Relaxed structures: Al2PAs

Films of Al2PAs with (11-20) faces were cut to different thicknesses. Each has the bulk's composition, and bare surfaces. Indices refer to the conventional cell of the ordered crystal (R3m). On the cubic axes of the simpler crystal in which P and As aren't told apart, (11-20) is of the type {110}. The in-plane lattice was held at the bulk's, and all atoms relaxed.

The (11-20) surface of Al2PAs (R3m), 4.0 Å film, relaxed in PBE:
16
Lattice="13.1739 0 0 -1.1972 6.7737 0 0 0 14.9857" pbc="T T F"
As 0.674 1.526 6.203
As 3.109 6.526 6.201
P 10.263 3.202 6.397
P 6.709 4.823 6.396
Al 2.901 1.479 7.233
Al 5.33 6.518 7.236
Al 12.438 3.226 7.266
Al 8.879 4.875 7.268
Al 9.478 1.489 7.718
Al 5.928 3.131 7.749
Al 11.839 6.612 7.72
Al 2.302 4.866 7.752
P 7.308 1.436 8.589
P 9.664 6.589 8.588
As 3.708 3.139 8.784
As 0.075 4.913 8.783

The (11-20) surface of Al2PAs (R3m), 6.0 Å film, relaxed in PBE:
24
Lattice="13.1739 0 0 -1.1972 6.7737 0 0 0 16.9714" pbc="T T F"
As 0.54 1.235 6.219
As 3.039 6.321 6.216
P 10.134 2.98 6.377
P 6.637 4.676 6.375
Al 2.894 1.487 6.846
Al 12.409 3.188 6.871
Al 8.893 4.886 6.931
Al 5.371 6.576 6.909
Al 0.025 0.246 8.486
P 7.292 1.44 8.486
Al 9.663 1.894 8.486
As 3.707 3.14 8.486
Al 6.172 3.597 8.486
As 0.069 4.857 8.486
Al 2.532 5.34 8.486
P 9.636 6.537 8.486
Al 8.893 4.886 10.041
Al 2.894 1.487 10.126
Al 12.409 3.188 10.101
Al 5.371 6.576 10.062
P 10.134 2.98 10.594
P 6.637 4.676 10.597
As 0.54 1.235 10.752
As 3.039 6.321 10.755

The (11-20) surface of Al2PAs (R3m), 7.9 Å film, relaxed in PBE:
32
Lattice="13.1739 0 0 -1.1972 6.7737 0 0 0 18.9571" pbc="T T F"
As 0.539 1.236 6.173
As 3.049 6.326 6.175
P 10.124 2.974 6.387
P 6.637 4.675 6.39
Al 2.866 1.419 6.936
Al 12.384 3.123 6.965
Al 5.338 6.521 7.033
Al 8.867 4.836 7.059
Al -0.01 0.154 8.337
Al 2.474 5.233 8.323
Al 9.634 1.82 8.4
Al 6.126 3.511 8.389
As 3.679 3.078 8.529
As 0.034 4.794 8.528
P 9.614 6.488 8.55
P 7.274 1.389 8.552
As 0.632 1.407 10.429
P 10.213 3.101 10.407
P 6.675 4.775 10.405
As 3.08 6.465 10.428
Al 6.725 0.124 10.568
Al 3.073 1.847 10.634
Al -0.609 3.54 10.62
Al 9.036 5.206 10.557
Al 9.465 1.449 11.899
Al 5.936 3.135 11.924
Al 2.267 4.806 12.021
Al 11.785 6.51 11.992
P 7.235 1.288 12.567
P 9.525 6.361 12.57
As 3.648 2.939 12.782
As -0.06 4.622 12.784

The (11-20) surface of Al2PAs (R3m), 9.9 Å film, relaxed in PBE:
40
Lattice="13.1739 0 0 -1.1972 6.7737 0 0 0 20.9428" pbc="T T F"
As 0.518 1.189 6.182
As 3.04 6.289 6.189
P 10.1 2.937 6.414
P 6.62 4.647 6.422
Al 2.855 1.394 6.893
Al 12.37 3.091 6.926
Al 5.328 6.505 7.023
Al 8.853 4.811 7.051
Al -0.021 0.133 8.371
Al 6.124 3.504 8.447
Al 2.471 5.218 8.359
P 7.271 1.384 8.526
Al 9.627 1.809 8.455
As 3.678 3.07 8.452
As 0.03 4.781 8.453
P 9.607 6.477 8.525
Al 6.714 0.092 10.471
As 0.59 1.339 10.471
Al 3.034 1.794 10.471
P 10.177 3.042 10.471
Al 12.54 3.491 10.471
P 6.662 4.728 10.471
Al 9.033 5.175 10.471
As 3.066 6.413 10.471
P 7.271 1.384 12.417
P 9.607 6.477 12.418
Al 9.627 1.809 12.488
As 3.678 3.07 12.491
Al 6.124 3.504 12.496
As 0.03 4.781 12.489
Al -0.021 0.133 12.572
Al 2.471 5.218 12.584
Al 8.853 4.811 13.892
Al 5.328 6.505 13.92
Al 12.37 3.091 14.017
Al 2.855 1.394 14.05
P 10.1 2.937 14.528
P 6.62 4.647 14.521
As 0.518 1.189 14.761
As 3.04 6.289 14.754
